Relaxed structures: Cs3KAu2P2

One point defect at a time was put into Cs3KAu2P2: P vacancy (site 1 of 2); Au-on-K antisite; F interstitial. The perfect cell has 32 atoms. Its lattice was held, and the atoms relaxed.

Cs3KAu2P2 (Pm), relaxed in r2SCAN+D4:
{"group": "Pm", "cell": {"a": 6.4, "b": 6.531, "c": 6.727, "beta": 109.39}, "sites": [["Au", "2c", 0.5296, 0.2495, 0.1893], ["Cs", "1a", 0.3389, 0, 0.6752], ["Cs", "1a", 0.9848, 0, 0.0093], ["Cs", "1b", 0.0705, 0.5, 0.3529], ["K", "1b", 0.7206, 0.5, 0.6742], ["P", "1a", 0.749, 0, 0.4306], ["P", "1b", 0.3318, 0.5, 0.9356]]}

A neutral P vacancy (site 1 of 2) in Cs3KAu2P2 (Pm), 32-atom cell, spin-polarized, relaxed in r2SCAN:
31
Lattice="-4.5796 6.6016 -6.0655 4.5796 6.6016 6.0655 8.9317 0 -6.0244" pbc="T T T"
Au 4.326 5.263 -8.885
Au 4.326 7.94 -8.885
K 7.43 3.047 -7.713
K 7.43 10.157 -7.713
P -1.212 6.602 -7.518
Cs 2.163 6.602 -6.154
Cs 4.39 3.325 -5.676
Cs 4.39 9.878 -5.676
Cs 6.085 6.602 -4.097
P 1.031 3.306 -4.044
P 1.031 9.897 -4.044
P 7.827 3.234 -3.9
P 7.827 9.969 -3.9
Cs -0.912 6.602 -3.822
Au 2.32 4.96 -2.879
Au 2.32 8.243 -2.879
Au 2.271 1.652 -2.816
Au 9.097 4.917 -2.81
Au 9.097 8.286 -2.81
Au 2.271 11.551 -2.816
K 5.139 3.328 -1.696
K 5.139 9.875 -1.696
P 3.545 6.602 -1.626
P 10.275 6.602 -1.57
Cs 6.901 6.602 -0.138
Cs 0.342 6.602 -0.011
Cs 2.239 3.226 0.449
Cs 2.239 9.978 0.449
Cs 3.9 6.602 1.983
Cs 10.412 6.602 2.057
Cs 4.61 6.602 6.02

A neutral P vacancy (site 1 of 2) in Cs3KAu2P2 (Pm), 32-atom cell, spin-polarized, relaxed in PBEsol:
31
Lattice="-4.5327 6.4034 -6.0665 4.5327 6.4034 6.0665 8.7525 0 -5.9591" pbc="T T T"
Au 4.28 5.065 -8.825
Au 4.28 7.742 -8.825
K 7.284 2.993 -7.696
K 7.284 9.814 -7.696
P -1.202 6.403 -7.481
Cs 2.136 6.403 -6.135
Cs 4.32 3.174 -5.608
Cs 4.32 9.633 -5.608
P 0.988 3.207 -4.081
P 0.988 9.6 -4.081
Cs 5.888 6.403 -3.979
P 7.687 3.157 -3.885
Cs -0.907 6.403 -3.909
P 7.687 9.65 -3.885
Au 2.243 4.823 -2.855
Au 2.243 7.984 -2.855
Au 2.216 1.596 -2.808
Au 2.216 11.21 -2.808
Au 8.922 4.815 -2.745
Au 8.922 7.992 -2.745
K 5.081 3.211 -1.665
K 5.081 9.596 -1.665
P 3.423 6.403 -1.503
P 10.095 6.403 -1.393
Cs 0.192 6.403 -0.071
Cs 6.73 6.403 -0.056
Cs 2.216 3.165 0.435
Cs 2.216 9.642 0.435
Cs 3.769 6.403 2.024
Cs 10.293 6.403 2.135
Cs 4.574 6.403 6.032

A neutral P vacancy (site 1 of 2) in Cs3KAu2P2 (Pm), 32-atom cell, spin-polarized, relaxed in r2SCAN+D4:
31
Lattice="-4.5719 6.531 -6.0596 4.5719 6.531 6.0596 8.8818 0 -5.9921" pbc="T T T"
Au 4.341 5.189 -8.841
Au 4.341 7.873 -8.841
K 7.387 3.015 -7.687
K 7.387 10.047 -7.687
P -1.202 6.531 -7.497
Cs 2.162 6.531 -6.141
Cs 4.37 3.258 -5.634
Cs 4.37 9.804 -5.634
P 1.01 3.27 -4.055
Cs 6.004 6.531 -4.074
P 1.01 9.791 -4.055
P 7.785 3.198 -3.893
Cs -0.92 6.531 -3.851
P 7.785 9.864 -3.893
Au 2.298 4.907 -2.867
Au 2.298 8.155 -2.867
Au 2.257 1.634 -2.807
Au 9.047 4.875 -2.789
Au 9.047 8.187 -2.789
Au 2.257 11.428 -2.807
K 5.124 3.282 -1.667
K 5.124 9.78 -1.667
P 3.512 6.531 -1.58
P 10.224 6.531 -1.509
Cs 0.272 6.531 -0.059
Cs 6.849 6.531 -0.116
Cs 2.233 3.211 0.45
Cs 2.233 9.85 0.45
Cs 3.853 6.531 1.994
Cs 10.397 6.531 2.087
Cs 4.613 6.531 6.012

A neutral Au-on-K antisite in Cs3KAu2P2 (Pm), 32-atom cell, relaxed in r2SCAN:
32
Lattice="-4.5796 6.6016 -6.0655 4.5796 6.6016 6.0655 8.9317 0 -6.0244" pbc="T T T"
Au 4.21 8.218 -8.987
Au 4.421 4.969 -8.824
K 7.27 3.301 -7.656
P 5.469 6.685 -7.613
P -1.19 6.943 -7.455
Cs 5.194 9.902 -6.153
Cs 2.248 6.8 -6.054
Cs 4.229 3.301 -5.615
P 0.806 3.301 -4.111
P 7.556 3.301 -4.098
Cs 5.864 6.641 -3.984
Cs 5.864 13.164 -3.984
Cs -0.841 6.658 -3.919
P 1.662 9.902 -3.835
P 7.715 9.902 -3.823
Au 8.789 4.986 -2.922
Au 2.113 1.765 -2.822
Au 2.113 4.837 -2.822
Au 9.001 8.234 -2.758
Au 2.623 8.079 -2.669
Au 2.623 11.726 -2.669
Au -0.255 9.902 -2.433
K 5.067 3.301 -1.715
K 5.213 9.902 -1.577
P 10.049 6.519 -1.547
P 3.39 6.26 -1.39
Cs -0.075 6.816 -0.158
Cs -0.075 12.988 -0.158
Cs 6.828 6.403 0.011
Cs 2.077 9.902 0.476
Cs 2.074 3.301 0.687
Cs 3.739 6.545 2.146

A neutral Au-on-K antisite in Cs3KAu2P2 (Pm), 32-atom cell, relaxed in PBEsol:
32
Lattice="-4.5327 6.4034 -6.0665 4.5327 6.4034 6.0665 8.7525 0 -5.9591" pbc="T T T"
Au 4.115 7.919 -8.923
Au 4.277 4.783 -8.84
K 7.174 3.202 -7.618
P 5.324 6.395 -7.507
P -1.188 6.695 -7.374
Cs 5.003 9.605 -6.126
Cs 2.151 6.567 -5.994
Cs 4.198 3.202 -5.59
P 0.838 3.202 -4.121
P 7.449 3.202 -4.039
P 7.557 9.605 -3.985
Cs 5.716 6.417 -3.948
Cs -0.865 6.469 -3.873
P 1.484 9.605 -3.837
Au 8.647 4.888 -2.856
Au 2.104 1.692 -2.782
Au 2.104 4.712 -2.782
Au 8.81 8.024 -2.773
Au 2.509 7.836 -2.664
Au 2.509 11.374 -2.664
Au -0.287 9.605 -2.262
K 5.015 3.202 -1.677
K 5.185 9.605 -1.626
P 9.856 6.411 -1.44
P 3.345 6.112 -1.308
Cs -0.089 6.615 -0.163
Cs -0.089 12.595 -0.163
Cs 6.684 6.24 0.072
Cs 2.126 9.605 0.463
Cs 2.083 3.202 0.721
Cs 10.248 6.39 2.118
Cs 3.668 6.338 2.194

A neutral Au-on-K antisite in Cs3KAu2P2 (Pm), 32-atom cell, relaxed in r2SCAN+D4:
32
Lattice="-4.5719 6.531 -6.0596 4.5719 6.531 6.0596 8.8818 0 -5.9921" pbc="T T T"
Au 4.21 8.109 -8.944
Au 4.375 4.898 -8.82
K 7.246 3.265 -7.627
P 5.441 6.565 -7.554
P -1.186 6.826 -7.43
Cs 5.045 9.796 -6.075
Cs 2.215 6.684 -6.042
Cs 4.242 3.265 -5.59
P 0.827 3.265 -4.109
P 7.549 3.265 -4.058
Cs 5.832 6.552 -3.963
Cs -0.851 6.585 -3.902
P 1.55 9.796 -3.856
P 7.659 9.796 -3.882
Au 8.782 4.953 -2.884
Au 2.122 1.733 -2.802
Au 2.122 4.798 -2.802
Au 8.947 8.164 -2.761
Au 2.578 8.009 -2.691
Au 2.578 11.584 -2.691
Au -0.303 9.796 -2.365
K 5.06 3.265 -1.678
K 5.203 9.796 -1.584
P 10.013 6.497 -1.494
P 3.386 6.235 -1.37
Cs -0.074 6.737 -0.158
Cs -0.074 12.856 -0.158
Cs 6.787 6.378 0.018
Cs 2.099 9.796 0.47
Cs 2.091 3.265 0.689
Cs 10.404 6.51 2.096
Cs 3.721 6.477 2.158

A neutral F interstitial in Cs3KAu2P2 (Pm), 32-atom cell, spin-polarized, relaxed in r2SCAN:
33
Lattice="-4.5796 6.6016 -6.0655 4.5796 6.6016 6.0655 8.9317 0 -6.0244" pbc="T T T"
Au 4.505 8.369 -9.018
Au 4.399 5.092 -8.789
K 7.234 3.352 -7.672
P -1.048 6.961 -7.749
P 5.555 6.783 -7.563
K 7.024 9.952 -7.403
Cs 2.149 7.032 -6.184
Cs 4.084 3.349 -5.784
Cs 4.16 9.95 -5.357
P 8.02 3.35 -4.406
P 0.729 3.352 -4.123
Cs 6.062 6.715 -4.073
Cs 6.062 13.187 -4.073
Cs -0.839 6.699 -3.977
P 7.656 9.951 -3.713
Au 2.122 1.797 -2.967
Au 2.123 4.905 -2.967
Au 9.084 4.932 -2.952
P 0.895 9.952 -3.037
Au 8.979 8.209 -2.723
Au 2.305 8.167 -2.484
Au 2.306 11.737 -2.484
K 5.291 3.35 -2.444
P 3.532 6.342 -1.683
P 10.134 6.518 -1.497
K 5.015 9.95 -1.473
F 6.176 3.349 -0.253
Cs 0.136 0.272 -0.152
Cs 0.136 6.43 -0.151
Cs 6.729 6.267 -0.117
Cs 2.89 3.351 0.315
Cs 1.913 9.953 0.631
Cs 3.74 6.605 2.089

A neutral F interstitial in Cs3KAu2P2 (Pm), 32-atom cell, spin-polarized, relaxed in PBEsol:
33
Lattice="-4.5327 6.4034 -6.0665 4.5327 6.4034 6.0665 8.7525 0 -5.9591" pbc="T T T"
Au 4.375 8.097 -8.952
Au 4.272 4.945 -8.757
P -1.048 6.748 -7.655
K 7.117 3.25 -7.641
P 5.429 6.562 -7.461
K 6.889 9.653 -7.326
Cs 2.064 6.798 -6.144
Cs 4.029 3.25 -5.733
Cs 4.051 9.653 -5.299
P 7.872 3.25 -4.36
P 0.72 3.249 -4.14
Cs 5.904 6.516 -4.026
Cs 5.904 12.79 -4.026
Cs -0.856 6.517 -3.944
P 7.506 9.653 -3.737
P 0.813 9.653 -3.095
Au 2.086 1.724 -2.934
Au 2.086 4.774 -2.935
Au 8.907 4.806 -2.885
Au 8.805 7.958 -2.69
Au 2.237 7.905 -2.502
Au 2.236 11.4 -2.502
K 5.208 3.25 -2.396
P 3.484 6.154 -1.589
K 4.963 9.653 -1.465
P 9.961 6.341 -1.395
F 6.094 3.25 -0.228
Cs 0.119 0.243 -0.145
Cs 6.597 6.105 -0.078
Cs 0.119 6.256 -0.145
Cs 2.817 3.249 0.331
Cs 1.924 9.653 0.589
Cs 3.677 6.385 2.123

A neutral F interstitial in Cs3KAu2P2 (Pm), 32-atom cell, spin-polarized, relaxed in r2SCAN+D4:
33
Lattice="-4.5719 6.531 -6.0596 4.5719 6.531 6.0596 8.8818 0 -5.9921" pbc="T T T"
Cs 1.44 6.529 -10.103
Au 4.468 8.276 -8.982
Au 4.363 5.035 -8.775
P -1.054 6.872 -7.698
K 7.209 3.315 -7.649
P 5.52 6.7 -7.515
K 6.984 9.845 -7.361
Cs 2.128 6.941 -6.157
Cs 4.094 3.314 -5.757
Cs 4.141 9.845 -5.339
P 7.964 3.314 -4.383
P 0.738 3.315 -4.129
Cs -0.853 6.627 -3.968
Cs 6.012 6.63 -4.043
P 7.615 9.845 -3.74
P 0.858 9.845 -3.061
Au 2.118 1.767 -2.95
Au 2.119 4.862 -2.95
Au 9.039 4.884 -2.923
Au 8.935 8.125 -2.716
Au 2.284 8.082 -2.491
Au 2.284 11.608 -2.491
K 5.252 3.314 -2.408
P 3.518 6.287 -1.638
P 10.092 6.46 -1.455
K 5.019 9.845 -1.474
F 6.155 3.314 -0.231
Cs 0.121 0.242 -0.15
Cs 6.7 6.218 -0.097
Cs 0.121 6.387 -0.15
Cs 2.829 3.315 0.334
Cs 1.937 9.845 0.616
Cs 3.719 6.533 2.092
